Relaxed structures: Pb5Se2Te3

Films of Pb5Se2Te3 with (100) faces were cut to different thicknesses. Each has the bulk's composition, and bare surfaces. Indices refer to the conventional cell of the ordered crystal (I4/mmm). On the cubic axes of the simpler crystal in which Se and Te aren't told apart, (100) is of the type {110}. The in-plane lattice was held at the bulk's, and all atoms relaxed.

Pb5Se2Te3 (I4/mmm), relaxed in r2SCAN (our DFT code):
{"group": "I4/mmm", "cell": {"a": 4.533, "c": 31.919}, "sites": [["Pb", "2b", 0, 0, 0.5], ["Pb", "4e", 0, 0, 0.1037], ["Pb", "4e", 0, 0, 0.2963], ["Se", "4e", 0, 0, 0.2011], ["Te", "2a", 0, 0, 0], ["Te", "4e", 0, 0, 0.3981]]}

Pb5Se2Te3 (I4/mmm), relaxed in PBEsol (our DFT code):
{"group": "I4/mmm", "cell": {"a": 4.472, "c": 31.499}, "sites": [["Pb", "2b", 0, 0, 0.5], ["Pb", "4e", 0, 0, 0.1036], ["Pb", "4e", 0, 0, 0.2965], ["Se", "4e", 0, 0, 0.2008], ["Te", "2a", 0, 0, 0], ["Te", "4e", 0, 0, 0.3982]]}

Pb5Se2Te3 (I4/mmm), relaxed in LDA (CP2K):
{"group": "I4/mmm", "cell": {"a": 4.407, "c": 31.04}, "sites": [["Pb", "2b", 0, 0, 0.5], ["Pb", "4e", 0, 0, 0.1037], ["Pb", "4e", 0, 0, 0.2964], ["Se", "4e", 0, 0, 0.2008], ["Te", "2a", 0, 0, 0], ["Te", "4e", 0, 0, 0.3981]]}

The (100) surface of Pb5Se2Te3 (I4/mmm), 4.5 Å film, relaxed in r2SCAN (our DFT code):
20
Lattice="31.9193 0 0 0 4.5336 0 0 0 15.2361" pbc="T T F"
Te 3.297 2.267 6.13
Te 28.622 2.267 6.13
Pb 0 2.267 6.422
Pb 6.612 2.267 6.416
Pb 25.308 2.267 6.416
Te 15.96 2.267 6.818
Se 9.57 2.267 7.102
Pb 12.651 2.267 7.11
Pb 19.269 2.267 7.11
Se 22.349 2.267 7.102
Pb 3.309 0 8.126
Se 6.389 0 8.134
Se 25.53 0 8.134
Pb 28.61 0 8.126
Te 0 0 8.418
Pb 9.348 0 8.82
Pb 15.96 0 8.814
Pb 22.571 0 8.82
Te 12.662 0 9.107
Te 19.257 0 9.107

The (100) surface of Pb5Se2Te3 (I4/mmm), 4.5 Å film, relaxed in PBEsol (our DFT code):
20
Lattice="31.4989 0 0 0 4.4721 0 0 0 15.2361" pbc="T T F"
Te 3.244 2.236 6.037
Te 28.255 2.236 6.037
Pb 0 2.236 6.443
Pb 6.491 2.236 6.484
Pb 25.008 2.236 6.484
Te 15.749 2.236 6.792
Se 9.468 2.236 7.021
Se 22.031 2.236 7.021
Pb 12.505 2.236 7.194
Pb 18.993 2.236 7.194
Pb 3.244 0 8.042
Pb 28.255 0 8.042
Se 6.281 0 8.215
Se 25.218 0 8.215
Te 0 0 8.444
Pb 9.259 0 8.752
Pb 15.749 0 8.793
Pb 22.24 0 8.752
Te 12.506 0 9.199
Te 18.993 0 9.199

The (100) surface of Pb5Se2Te3 (I4/mmm), 4.5 Å film, relaxed in LDA (CP2K):
20
Lattice="31.0389 0 0 0 4.4068 0 0 0 15.2361" pbc="T T F"
Te 3.197 2.203 6.068
Te 27.841 2.203 6.068
Pb 0 2.203 6.492
Pb 6.413 2.203 6.451
Pb 24.626 2.203 6.451
Te 15.519 2.203 6.771
Se 9.321 2.203 7.083
Se 21.718 2.203 7.083
Pb 12.313 2.203 7.191
Pb 18.726 2.203 7.191
Pb 3.206 0 8.045
Pb 27.833 0 8.045
Se 6.199 0 8.153
Se 24.84 0 8.153
Te 0 0 8.465
Pb 15.519 0 8.744
Pb 9.107 0 8.785
Pb 21.932 0 8.785
Te 12.322 0 9.168
Te 18.717 0 9.168

The (100) surface of Pb5Se2Te3 (I4/mmm), 6.7 Å film, relaxed in r2SCAN (our DFT code):
30
Lattice="31.9193 0 0 0 4.5336 0 0 0 17.4721" pbc="T T F"
Te 3.217 2.267 6.448
Te 28.703 2.267 6.448
Te 15.96 2.267 6.548
Pb 0 2.267 6.58
Pb 12.344 2.267 6.575
Pb 19.575 2.267 6.575
Se 9.553 2.267 6.678
Se 22.366 2.267 6.678
Pb 6.327 2.267 6.826
Pb 25.592 2.267 6.826
Te 0 0 8.736
Pb 3.231 0 8.736
Se 6.332 0 8.736
Pb 9.508 0 8.736
Te 12.703 0 8.736
Pb 15.96 0 8.736
Te 19.216 0 8.736
Pb 22.411 0 8.736
Se 25.587 0 8.736
Pb 28.688 0 8.736
Pb 6.327 2.267 10.647
Pb 25.592 2.267 10.647
Se 9.553 2.267 10.794
Se 22.366 2.267 10.794
Pb 0 2.267 10.892
Pb 12.344 2.267 10.897
Te 15.96 2.267 10.924
Pb 19.575 2.267 10.897
Te 3.217 2.267 11.024
Te 28.703 2.267 11.024

The (100) surface of Pb5Se2Te3 (I4/mmm), 6.7 Å film, relaxed in PBEsol (our DFT code):
30
Lattice="31.4989 0 0 0 4.4721 0 0 0 17.4721" pbc="T T F"
Te 3.182 2.236 6.477
Te 28.317 2.236 6.477
Pb 0 2.236 6.595
Pb 12.239 2.236 6.597
Te 15.749 2.236 6.569
Pb 19.26 2.236 6.597
Se 9.437 2.236 6.698
Se 22.062 2.236 6.698
Pb 6.286 2.236 6.837
Pb 25.213 2.236 6.837
Te 0 0 8.736
Pb 3.194 0 8.736
Se 6.273 0 8.736
Pb 9.388 0 8.736
Te 12.562 0 8.736
Pb 15.749 0 8.736
Te 18.937 0 8.736
Pb 22.111 0 8.736
Se 25.226 0 8.736
Pb 28.305 0 8.736
Pb 6.286 2.236 10.635
Pb 25.213 2.236 10.635
Se 9.437 2.236 10.774
Se 22.062 2.236 10.774
Pb 0 2.236 10.877
Pb 12.239 2.236 10.875
Te 15.749 2.236 10.903
Pb 19.26 2.236 10.875
Te 3.182 2.236 10.995
Te 28.317 2.236 10.995

The (100) surface of Pb5Se2Te3 (I4/mmm), 6.7 Å film, relaxed in LDA (CP2K):
30
Lattice="31.0389 0 0 0 4.4068 0 0 0 17.4721" pbc="T T F"
Te 3.167 2.203 6.51
Te 27.872 2.203 6.51
Pb 0 2.203 6.601
Pb 12.056 2.203 6.613
Te 15.519 2.203 6.599
Pb 18.983 2.203 6.613
Se 9.307 2.203 6.735
Se 21.732 2.203 6.735
Pb 6.191 2.203 6.826
Pb 24.848 2.203 6.826
Te 0 0 8.736
Pb 3.156 0 8.736
Se 6.179 0 8.736
Pb 9.255 0 8.736
Te 12.378 0 8.736
Pb 15.519 0 8.736
Te 18.661 0 8.736
Pb 21.784 0 8.736
Se 24.86 0 8.736
Pb 27.883 0 8.736
Pb 6.191 2.203 10.646
Pb 24.848 2.203 10.646
Se 9.307 2.203 10.738
Se 21.732 2.203 10.738
Pb 0 2.203 10.871
Pb 12.056 2.203 10.859
Te 15.519 2.203 10.873
Pb 18.983 2.203 10.859
Te 3.167 2.203 10.962
Te 27.872 2.203 10.962

The (100) surface of Pb5Se2Te3 (I4/mmm), 8.9 Å film, relaxed in r2SCAN (our DFT code):
40
Lattice="31.9193 0 0 0 4.5336 0 0 0 19.7082" pbc="T T F"
Te 3.282 2.267 6.061
Te 28.637 2.267 6.061
Pb 0 2.267 6.415
Te 15.96 2.267 6.411
Pb 6.558 2.267 6.593
Pb 25.362 2.267 6.593
Pb 12.644 2.267 6.798
Pb 19.275 2.267 6.798
Se 9.58 2.267 6.864
Se 22.34 2.267 6.864
Pb 3.275 0 8.105
Pb 28.644 0 8.105
Te 0 0 8.441
Se 6.372 0 8.366
Pb 15.96 0 8.449
Se 25.548 0 8.366
Pb 9.475 0 8.66
Pb 22.445 0 8.66
Te 12.721 0 8.821
Te 19.199 0 8.821
Te 3.239 2.267 10.887
Te 28.68 2.267 10.887
Pb 6.485 2.267 11.048
Pb 25.434 2.267 11.048
Pb 0 2.267 11.259
Se 9.588 2.267 11.342
Te 15.96 2.267 11.267
Se 22.331 2.267 11.342
Pb 12.684 2.267 11.603
Pb 19.235 2.267 11.603
Se 6.38 0 12.845
Se 25.539 0 12.845
Pb 3.315 0 12.91
Pb 28.604 0 12.91
Pb 9.402 0 13.115
Pb 22.517 0 13.115
Te 0 0 13.297
Pb 15.96 0 13.293
Te 12.677 0 13.647
Te 19.242 0 13.647

The (100) surface of Pb5Se2Te3 (I4/mmm), 8.9 Å film, relaxed in PBEsol (our DFT code):
40
Lattice="31.4989 0 0 0 4.4721 0 0 0 19.7082" pbc="T T F"
Te 3.233 2.236 6.1
Te 28.266 2.236 6.1
Te 15.749 2.236 6.435
Pb 0 2.236 6.539
Pb 6.444 2.236 6.748
Pb 25.055 2.236 6.748
Se 9.459 2.236 6.827
Se 22.04 2.236 6.827
Pb 12.491 2.236 6.901
Pb 19.008 2.236 6.901
Pb 3.221 0 8.157
Pb 28.278 0 8.157
Se 6.272 0 8.54
Pb 15.749 0 8.48
Se 25.227 0 8.54
Te 0 0 8.577
Pb 9.36 0 8.647
Pb 22.138 0 8.647
Te 12.563 0 8.937
Te 18.936 0 8.937
Te 3.186 2.236 10.771
Te 28.313 2.236 10.771
Pb 6.389 2.236 11.061
Te 15.749 2.236 11.131
Pb 25.11 2.236 11.061
Pb 0 2.236 11.228
Se 9.478 2.236 11.168
Se 22.021 2.236 11.168
Pb 12.529 2.236 11.551
Pb 18.97 2.236 11.551
Pb 3.259 0 12.807
Pb 28.24 0 12.807
Se 6.291 0 12.882
Se 25.208 0 12.882
Pb 9.306 0 12.96
Pb 22.193 0 12.96
Pb 15.749 0 13.169
Te 0 0 13.273
Te 12.517 0 13.608
Te 18.982 0 13.608

The (100) surface of Pb5Se2Te3 (I4/mmm), 8.9 Å film, relaxed in LDA (CP2K):
40
Lattice="31.0389 0 0 0 4.4068 0 0 0 19.7082" pbc="T T F"
Te 3.187 2.203 6.14
Te 27.852 2.203 6.14
Te 15.519 2.203 6.472
Pb 0 2.203 6.6
Pb 6.356 2.203 6.798
Pb 24.683 2.203 6.798
Se 9.317 2.203 6.885
Se 21.722 2.203 6.885
Pb 12.301 2.203 6.958
Pb 18.738 2.203 6.958
Pb 3.176 0 8.16
Pb 27.863 0 8.16
Pb 15.519 0 8.479
Te 0 0 8.604
Se 6.175 0 8.56
Se 24.864 0 8.56
Pb 9.221 0 8.674
Pb 21.818 0 8.674
Te 12.379 0 8.961
Te 18.66 0 8.961
Te 3.141 2.203 10.747
Te 27.898 2.203 10.747
Pb 6.299 2.203 11.034
Pb 24.74 2.203 11.034
Se 9.345 2.203 11.148
Te 15.519 2.203 11.104
Se 21.694 2.203 11.148
Pb 0 2.203 11.229
Pb 12.344 2.203 11.548
Pb 18.695 2.203 11.548
Pb 3.219 0 12.75
Se 6.202 0 12.824
Se 24.836 0 12.824
Pb 27.82 0 12.75
Pb 9.163 0 12.91
Pb 21.876 0 12.91
Pb 15.519 0 13.108
Te 0 0 13.236
Te 12.333 0 13.568
Te 18.706 0 13.568
